Orthorhombic EuRu2Ga10 from first principles

The starting structure is that of PrRu2Al10 (Cmcm), with Pr replaced by Eu, and Al replaced by Ga.

VASP relaxed the atoms and the lattice in PBE+U, with PBE PAW potentials (Ga_d, Ru_pv, Eu), a 520 eV cutoff, Gaussian smearing of 0.1 eV, U = 6 eV on Eu f and 4×4×3 k-points along the computed cell's own vectors. The spins are collinear and spin–orbit coupling is left out, so no moment has an orbital part. An atom's moment is the part within a sphere round it, so the atoms' moments needn't add up to the cell's. In a test, a search of spin orders like the one below ended with antiparallel spins for three in four known antiferromagnets, and with parallel ones for seven in eight ferromagnets.

Computing times, on virtual CPUs of a shared Intel Xeon server
Method | k-points | Work | Runs | Total CPU time
PBE+U (VASP) | 4×4×3 | 1 cell of 26 atoms, relaxed | 6 | 25 h
A total includes any relaxation, mostly from another method's geometry, and further runs for band edges, spin states, other properties or references, whose cells and meshes can differ.

The PBE+U formation energy is against the pure elements, each relaxed by the same method, and has no fitted corrections. In a test on known compounds, such values lay typically 0.05 eV per atom from measured enthalpies, and over 0.18 in one case of ten. It doesn't show whether the crystal is stable against other compounds.

The crystal is orthorhombic (Cmcm). Its 26-atom cell in POSCAR format:
EuRu2Ga10
1.0
4.7447 -5.0806 0
4.7447 5.0806 0
0 0 9.3301
Ga Ru Eu
20 4 2
Direct
0.4333 0.1702 0.75
0.1702 0.4333 0.25
0.5667 0.8298 0.25
0.8298 0.5667 0.75
0.5285 0.7938 0.75
0.7938 0.5285 0.25
0.4715 0.2062 0.25
0.2062 0.4715 0.75
0.839 0.161 0.3928
0.161 0.839 0.6072
0.839 0.161 0.1072
0.161 0.839 0.8928
0.6211 0.3789 0.5356
0.3789 0.6211 0.4644
0.6211 0.3789 0.9644
0.3789 0.6211 0.0356
0.7884 0.7884 0
0.7884 0.7884 0.5
0.2116 0.2116 0
0.2116 0.2116 0.5
0.5 0 0
0 0.5 0
0.5 0 0.5
0 0.5 0.5
0.876 0.124 0.75
0.124 0.876 0.25

Spin moments in μB, in the same order of atoms:
PBE+U: 0.00 0.00 0.00 0.00 0.00 0.00 0.00 0.00 0.00 0.00 0.00 0.00 0.00 0.00 0.00 0.00 0.00 0.00 0.00 0.00 0.00 0.00 0.00 0.00 6.71 −6.71

Property | Method and value
Net spin moment of the 26-atom cell | PBE+U gives 0.00 μB
Formation energy | PBE+U gives −0.309 eV/atom
Volume | PBE+U gives 17.30 Å³ per atom

In PBE+U the state given has antiparallel spins that cancel, and no gap or one of under 0.1 eV. Its spins started with sizes of 7 μB on Eu. The crystal was first relaxed from a start with parallel spins, and one other pattern of signs was then tried at that geometry. That lay 2 meV per atom of Eu below the first state, so it was relaxed in its turn and is the one given. The first had parallel spins, with a net moment of 14.12 μB for this cell. So small a difference leaves the true order open. The relaxation kept the symmetry of the atoms and their starting spins. Any distortions of under 0.02 Å were then averaged out.